Relaxed structures: Zr3RhNiAuZn3

One point defect at a time was put into Zr3RhNiAuZn3: Au-on-Zn antisite; Au-on-Zr antisite. The perfect cell has 27 atoms. Its lattice was held, and the atoms relaxed.

Zr3RhNiAuZn3 (P3), relaxed in r2SCAN:
{"group": "P3", "cell": {"a": 7.15, "c": 3.41}, "sites": [["Au", "1c", "2/3", "1/3", 0], ["Ni", "1a", 0, 0, 0.5002], ["Rh", "1b", "1/3", "2/3", 0.5002], ["Zn", "3d", 0.386, 0.3244, 0.4999], ["Zr", "3d", 0.0735, 0.3317, 0]]}

Zr3RhNiAuZn3 (started in P3), relaxed in PBEsol:
{"group": "P-6", "cell": {"a": 7.114, "c": 3.368}, "sites": [["Au", "1e", "2/3", "1/3", 0], ["Ni", "1b", 0, 0, 0.5], ["Rh", "1d", "1/3", "2/3", 0.5], ["Zn", "3k", 0.3849, 0.3247, 0.5], ["Zr", "3j", 0.0719, 0.3317, 0]]}

A neutral Au-on-Zn antisite in Zr3RhNiAuZn3 (P3), 27-atom cell, relaxed in r2SCAN:
27
Lattice="7.1502 0 3.41 -3.5751 6.1923 3.41 -3.5751 -6.1923 3.41" pbc="T T T"
Zn -0.939 -2.39 1.741
Ni 0.014 -0.001 1.747
Zn 2.555 0.395 1.707
Zn -1.575 1.995 1.761
Zr -2.922 -4.141 3.421
Zr 1.454 -1.603 3.419
Zr 5.079 -0.504 3.418
Zr -2.133 -0.433 3.405
Zr 0.708 2.063 3.407
Zr -2.144 4.625 3.41
Au 3.634 1.958 3.484
Zn 1.959 -4.194 5.114
Au -0.928 -2.352 5.109
Rh 3.574 -2.078 5.145
Rh -3.675 -2.037 5.111
Ni 0.021 0.102 5.09
Zn -4.656 0.387 5.06
Zn -1.585 2.041 5.061
Zn 2.638 3.791 5.089
Rh 0.015 4.148 5.086
Zn 2.525 0.358 5.169
Au -3.538 1.986 6.745
Zr 1.42 -1.64 6.813
Zr -2.099 -0.454 6.82
Zr 0.641 2.077 6.811
Au 3.554 2.098 6.819
Ni -0.021 -0.003 8.502

A neutral Au-on-Zn antisite in Zr3RhNiAuZn3 (P3), 27-atom cell, relaxed in PBEsol:
27
Lattice="7.1144 0 3.3681 -3.5572 6.1612 3.3681 -3.5572 -6.1612 3.3681" pbc="T T T"
Zn -0.943 -2.365 1.725
Ni 0.017 0.001 1.726
Zn 2.545 0.387 1.684
Zn -1.558 1.989 1.745
Zr -2.897 -4.122 3.379
Zr 1.445 -1.605 3.376
Zr 5.045 -0.489 3.377
Zr -2.13 -0.419 3.368
Au 3.614 1.952 3.448
Zr 0.721 2.052 3.364
Zr -2.141 4.595 3.368
Au -0.926 -2.346 5.043
Ni 0.02 0.091 5.028
Zn -4.636 0.373 4.994
Zn -1.565 2.031 4.993
Zn 2.617 3.782 5.025
Rh 0.014 4.126 5.02
Zn 1.952 -4.17 5.051
Rh 3.554 -2.069 5.084
Rh -3.647 -2.029 5.051
Zn 2.509 0.347 5.111
Zr 1.405 -1.644 6.729
Zr -2.094 -0.441 6.73
Au -3.52 1.979 6.652
Zr 0.646 2.067 6.728
Au 3.533 2.091 6.739
Ni -0.022 -0.002 8.398

A neutral Au-on-Zr antisite in Zr3RhNiAuZn3 (P3), 27-atom cell, relaxed in r2SCAN:
27
Lattice="7.1502 0 3.41 -3.5751 6.1923 3.41 -3.5751 -6.1923 3.41" pbc="T T T"
Ni 0.035 0.008 1.635
Zn 2.549 0.34 1.684
Zn -1.673 1.992 1.698
Zn -0.982 -2.284 1.885
Zr -2.897 -4.204 3.412
Zr 1.531 -1.65 3.421
Zr 5.006 -0.455 3.408
Zr 0.622 1.979 3.384
Zr -2.151 4.59 3.413
Au -1.978 -0.255 3.452
Au -3.626 2.114 3.486
Zn -0.982 -2.309 4.94
Zn 1.988 -4.202 5.113
Rh -3.613 -2.12 5.103
Zn -4.596 0.349 5.113
Zn 2.579 0.419 5.142
Zn -1.596 1.97 5.126
Zn 2.632 3.769 5.096
Rh 0.024 4.106 5.052
Rh 3.558 -2.062 5.199
Ni 0.077 0.006 5.214
Au -0.045 -4.112 6.737
Zr 1.445 -1.617 6.817
Zr -2.113 -0.483 6.778
Au -3.558 2.038 6.815
Zr 0.64 2.106 6.846
Ni -0.024 -0.034 8.494

A neutral Au-on-Zr antisite in Zr3RhNiAuZn3 (P3), 27-atom cell, relaxed in PBEsol:
27
Lattice="7.1144 0 3.3681 -3.5572 6.1612 3.3681 -3.5572 -6.1612 3.3681" pbc="T T T"
Ni 0.033 0.007 1.636
Zn 2.538 0.329 1.662
Zn -1.661 1.979 1.681
Zn -0.982 -2.267 1.87
Zr 0.634 1.97 3.343
Zr -2.873 -4.193 3.369
Zr 1.524 -1.649 3.381
Zr 4.979 -0.451 3.369
Au -2.003 -0.251 3.415
Zr -2.152 4.57 3.367
Au -3.606 2.119 3.454
Zn -0.982 -2.296 4.878
Zn 1.987 -4.182 5.049
Rh -3.598 -2.112 5.035
Zn -4.574 0.338 5.039
Zn 2.612 3.758 5.03
Rh 0.023 4.086 4.977
Ni 0.078 0.009 5.142
Zn 2.574 0.412 5.091
Zn -1.574 1.965 5.062
Rh 3.54 -2.054 5.152
Au -0.043 -4.096 6.651
Zr 1.427 -1.624 6.732
Zr -2.105 -0.471 6.683
Au -3.538 2.024 6.73
Zr 0.651 2.111 6.763
Ni -0.022 -0.032 8.375
